Relaxed structures: LaBiAl2O6

The La and Bi atoms of LaBiAl2O6 were arranged in different patterns on the sites that they share. All patterns used one cell of 20 atoms with 4 of these sites, and the atoms and the lattice relaxed.

LaBiAl2O6 (I-42m), relaxed in vdW-DF-cx (SIESTA):
{"group": "I-42m", "cell": {"a": 5.341, "c": 7.637}, "sites": [["Al", "4d", 0, 0.5, 0.25], ["Bi", "2b", 0, 0, 0.5], ["La", "2a", 0, 0, 0], ["O", "4c", 0, 0.5, 0], ["O", "8i", 0.2161, 0.2161, 0.7472]]}

LaBiAl2O6 (P42/mcm), unstable to distortion according to a learned potential, relaxed in vdW-DF-cx (SIESTA):
{"group": "P4_2/mcm", "cell": {"a": 5.337, "c": 7.646}, "sites": [["Al", "4f", 0, 0.5, 0], ["Bi", "2d", 0.5, 0.5, 0.25], ["La", "2b", 0, 0, 0.25], ["O", "4e", 0, 0.5, 0.25], ["O", "4i", 0.2834, 0.2834, 0], ["O", "4j", 0.2153, 0.2153, 0.5]]}

LaBiAl2O6 (P4/nbm), unstable to distortion according to a learned potential, relaxed in vdW-DF-cx (SIESTA):
{"group": "P4/nbm", "origin": 2, "cell": {"a": 5.345, "c": 7.622}, "sites": [["Al", "4g", 0.25, 0.25, 0.2486], ["Bi", "2c", 0.25, 0.75, 0], ["La", "2d", 0.25, 0.75, 0.5], ["O", "2a", 0.25, 0.25, 0], ["O", "2b", 0.25, 0.25, 0.5], ["O", "8m", 0.0328, 0.5328, 0.2505]]}
